Relaxed structures: GaAlO3

Hydrostatic pressure was applied to GaAlO3. The atoms and the lattice relaxed at each pressure.

GaAlO3 (Cm), at 1.5 GPa, relaxed in PBEsol (VASP):
{"group": "Cm", "cell": {"a": 11.994, "b": 2.976, "c": 5.726, "beta": 103.91}, "sites": [["Al", "2a", 0.0885, 0, 0.7928], ["Al", "2a", 0.342, 0, 0.684], ["Ga", "2a", 0.1587, 0.5, 0.3157], ["Ga", "2a", 0.4056, 0.5, 0.2001], ["O", "2a", 0.0048, 0.5, 0.7463], ["O", "2a", 0.1646, 0, 0.1002], ["O", "2a", 0.1747, 0, 0.5743], ["O", "2a", 0.3286, 0.5, 0.4463], ["O", "2a", 0.3368, 0.5, 0.881], ["O", "2a", 0.4957, 0, 0.2593]]}

GaAlO3 (Cm), at 3 GPa, relaxed in PBEsol (VASP):
{"group": "Cm", "cell": {"a": 11.949, "b": 2.969, "c": 5.716, "beta": 103.92}, "sites": [["Al", "2a", 0.0888, 0, 0.7931], ["Al", "2a", 0.3419, 0, 0.684], ["Ga", "2a", 0.1588, 0.5, 0.3157], ["Ga", "2a", 0.4052, 0.5, 0.1997], ["O", "2a", 0.0048, 0.5, 0.747], ["O", "2a", 0.1656, 0, 0.1003], ["O", "2a", 0.1745, 0, 0.5736], ["O", "2a", 0.3289, 0.5, 0.447], ["O", "2a", 0.3359, 0.5, 0.8808], ["O", "2a", 0.4957, 0, 0.2588]]}

GaAlO3 (Cm), at 6 GPa, relaxed in PBEsol (VASP):
{"group": "Cm", "cell": {"a": 11.858, "b": 2.956, "c": 5.697, "beta": 103.94}, "sites": [["Al", "2a", 0.0895, 0, 0.7939], ["Al", "2a", 0.3418, 0, 0.684], ["Ga", "2a", 0.1589, 0.5, 0.3156], ["Ga", "2a", 0.4042, 0.5, 0.1988], ["O", "2a", 0.0049, 0.5, 0.7486], ["O", "2a", 0.1676, 0, 0.1007], ["O", "2a", 0.1739, 0, 0.5721], ["O", "2a", 0.3296, 0.5, 0.4485], ["O", "2a", 0.3342, 0.5, 0.8802], ["O", "2a", 0.4955, 0, 0.2576]]}
